Relaxed structures: CuCoP2O7

Hydrostatic pressure was applied to CuCoP2O7. The atoms and the lattice relaxed at each pressure.

CuCoP2O7 (C2), at 4 GPa, spin-polarized, relaxed in PBEsol (VASP):
{"group": "C2", "cell": {"a": 6.448, "b": 8.123, "c": 4.46, "beta": 104.02}, "sites": [["Co", "2a", 0, 0.3698, 0], ["Cu", "2a", 0, 0.9908, 0], ["O", "2b", 0, 0.7549, 0.5], ["O", "4c", 0.1201, 0.1834, 0.283], ["O", "4c", 0.1864, 0.5346, 0.2431], ["O", "4c", 0.2456, 0.8436, 0.2031], ["P", "4c", 0.2121, 0.6976, 0.4084]]}

CuCoP2O7 (C2), at 8 GPa, spin-polarized, relaxed in PBEsol (VASP):
{"group": "C2", "cell": {"a": 6.385, "b": 8.061, "c": 4.421, "beta": 103.63}, "sites": [["Co", "2a", 0, 0.37, 0], ["Cu", "2a", 0, 0.9894, 0], ["O", "2b", 0, 0.7564, 0.5], ["O", "4c", 0.1194, 0.1823, 0.281], ["O", "4c", 0.1885, 0.5341, 0.2419], ["O", "4c", 0.2483, 0.8451, 0.2043], ["P", "4c", 0.2138, 0.6975, 0.4091]]}

CuCoP2O7 (C2), at 16 GPa, spin-polarized, relaxed in PBEsol (VASP):
{"group": "C2", "cell": {"a": 6.295, "b": 7.96, "c": 4.339, "beta": 103.15}, "sites": [["Co", "2a", 0, 0.3705, 0], ["Cu", "2a", 0, 0.9855, 0], ["O", "2b", 0, 0.7601, 0.5], ["O", "4c", 0.1181, 0.1807, 0.2762], ["O", "4c", 0.1896, 0.5329, 0.2419], ["O", "4c", 0.2479, 0.3474, 0.7947], ["P", "4c", 0.2158, 0.6978, 0.4105]]}
